Relaxed structures: Ru2GaAl

One point defect at a time was put into Ru2GaAl: Al vacancy; Ru-on-Al antisite; Ru vacancy. The perfect cell has 32 atoms. Its lattice was held, and the atoms relaxed.

A neutral Al vacancy in Ru2GaAl (P4/mmm), 32-atom cell, relaxed in PBEsol (VASP):
{"group": "I4/mmm", "cell": {"a": 8.441, "c": 11.922}, "sites": [["Al", "2b", 0, 0, 0.5], ["Al", "4c", 0, 0.5, 0], ["Al", "8h", 0.2488, 0.2488, 0.5], ["Ga", "4d", 0, 0.5, 0.25], ["Ga", "4e", 0, 0, 0.2488], ["Ga", "8f", 0.25, 0.25, 0.25], ["Ru", "16n", 0, 0.2457, 0.1224], ["Ru", "16n", 0, 0.2506, 0.3739]]}

A neutral Ru-on-Al antisite in Ru2GaAl (P4/mmm), 32-atom cell, relaxed in PBEsol (VASP):
{"group": "I4/mmm", "cell": {"a": 8.441, "c": 11.922}, "sites": [["Al", "2b", 0, 0, 0.5], ["Al", "4c", 0, 0.5, 0], ["Al", "8h", 0.2489, 0.2489, 0.5], ["Ga", "4d", 0, 0.5, 0.25], ["Ga", "4e", 0, 0, 0.2501], ["Ga", "8f", 0.25, 0.25, 0.25], ["Ru", "2a", 0, 0, 0], ["Ru", "16n", 0, 0.2501, 0.125], ["Ru", "16n", 0, 0.2517, 0.3736]]}

A neutral Ru vacancy in Ru2GaAl (P4/mmm), 32-atom cell, relaxed in PBEsol (VASP):
{"group": "I4mm", "cell": {"a": 8.441, "c": 11.922}, "sites": [["Al", "8d", 0, 0.2497, 0.2495], ["Al", "8d", 0, 0.2507, 0.7503], ["Ga", "8d", 0, 0.2475, 0.0011], ["Ga", "8d", 0, 0.2501, 0.4996], ["Ru", "2a", 0, 0, 0.3751], ["Ru", "2a", 0, 0, 0.6265], ["Ru", "2a", 0, 0, 0.8763], ["Ru", "4b", 0, 0.5, 0.124], ["Ru", "4b", 0, 0.5, 0.3751], ["Ru", "8c", 0.2497, 0.2497, 0.1239], ["Ru", "8c", 0.2499, 0.2499, 0.3755]]}
